Relaxed structures: PbAl2HfO6

Films of PbAl2HfO6 with (11-20) faces were cut to different thicknesses. Each has the bulk's composition, and bare surfaces. Indices refer to the conventional cell of the ordered crystal (P-3m1). The in-plane lattice was held at the bulk's, and all atoms relaxed.

PbAl2HfO6 (P-3m1), relaxed in PBE (Quantum ESPRESSO):
{"group": "P-3m1", "cell": {"a": 3.491, "c": 11.838}, "sites": [["Al", "2d", "1/3", "2/3", 0.2731], ["Hf", "1b", 0, 0, 0.5], ["O", "2c", 0, 0, 0.3056], ["O", "2d", "1/3", "2/3", 0.1285], ["O", "2d", "1/3", "2/3", 0.4344], ["Pb", "1a", 0, 0, 0]]}

The (11-20) surface of PbAl2HfO6 (P-3m1), 3.5 Å film, relaxed in PBE (Quantum ESPRESSO):
20
Lattice="11.8369 0 0 0 6.0469 0 0 0 14.7406" pbc="T T F"
O 6.647 1.274 6.223
O 5.19 4.772 6.223
O 10.269 1.136 6.513
O 1.568 4.911 6.513
Pb 0 3.023 6.716
Al 8.563 1.421 6.751
O 3.734 2.892 6.836
O 8.102 3.154 6.836
Al 3.274 4.626 6.751
Hf 5.918 3.023 7.085
Hf 5.918 0 7.656
O 8.102 0.131 7.905
O 3.734 5.916 7.905
Pb 0 0 8.024
Al 3.274 1.602 7.989
Al 8.563 4.445 7.989
O 1.568 1.887 8.228
O 10.269 4.159 8.228
O 5.19 1.749 8.518
O 6.647 4.298 8.518

The (11-20) surface of PbAl2HfO6 (P-3m1), 5.2 Å film, relaxed in PBE (Quantum ESPRESSO):
30
Lattice="11.8369 0 0 0 6.0469 0 0 0 16.4813" pbc="T T F"
O 6.752 1.104 6.316
O 5.085 4.943 6.316
O 10.209 1.099 6.445
Pb 0 3.023 6.39
O 1.628 4.948 6.445
Hf 5.918 3.023 6.632
Al 8.528 1.324 6.72
Al 3.309 4.723 6.72
O 3.674 2.905 6.783
O 8.163 3.142 6.783
Pb 0 0 8.241
Hf 5.918 0 8.241
O 8.207 0.037 8.241
Al 3.122 1.93 8.241
O 5.342 1.939 8.241
O 1.329 2.124 8.241
O 10.508 3.923 8.241
O 6.495 4.108 8.241
Al 8.715 4.117 8.241
O 3.63 6.009 8.241
O 3.674 2.905 9.698
O 8.163 3.142 9.698
Al 8.528 1.324 9.761
Hf 5.918 3.023 9.849
Al 3.309 4.723 9.761
O 10.209 1.099 10.037
O 1.628 4.948 10.037
Pb 0 3.023 10.091
O 6.752 1.104 10.166
O 5.085 4.943 10.166

The (11-20) surface of PbAl2HfO6 (P-3m1), 7.0 Å film, relaxed in PBE (Quantum ESPRESSO):
40
Lattice="11.8369 0 0 0 6.0469 0 0 0 18.2219" pbc="T T F"
O 10.223 1.044 6.347
O 1.614 5.003 6.347
O 6.741 1.074 6.407
Pb 0 3.023 6.379
O 5.096 4.973 6.407
Al 8.586 1.276 6.791
O 3.683 3.007 6.789
Hf 5.918 3.023 6.801
O 8.154 3.039 6.789
Al 3.251 4.771 6.791
Pb 0 0 7.942
Hf 5.918 0 7.979
O 1.399 2.099 8.083
O 10.438 3.948 8.083
Al 3.157 1.989 8.213
Al 8.68 4.058 8.213
O 8.319 0.071 8.287
O 5.151 1.929 8.309
O 6.685 4.118 8.309
O 3.518 5.976 8.287
O 6.685 1.095 9.913
O 3.518 2.952 9.935
O 8.319 3.095 9.935
O 5.151 4.952 9.913
Al 8.68 1.035 10.009
Al 3.157 5.012 10.009
O 10.438 0.925 10.139
O 1.399 5.122 10.139
Hf 5.918 3.023 10.243
Pb 0 3.023 10.279
Hf 5.918 0 11.421
O 8.154 0.016 11.432
Al 3.251 1.748 11.431
Al 8.586 4.299 11.431
O 3.683 6.031 11.432
Pb 0 0 11.843
O 5.096 1.949 11.815
O 6.741 4.098 11.815
O 1.614 1.979 11.874
O 10.223 4.068 11.874
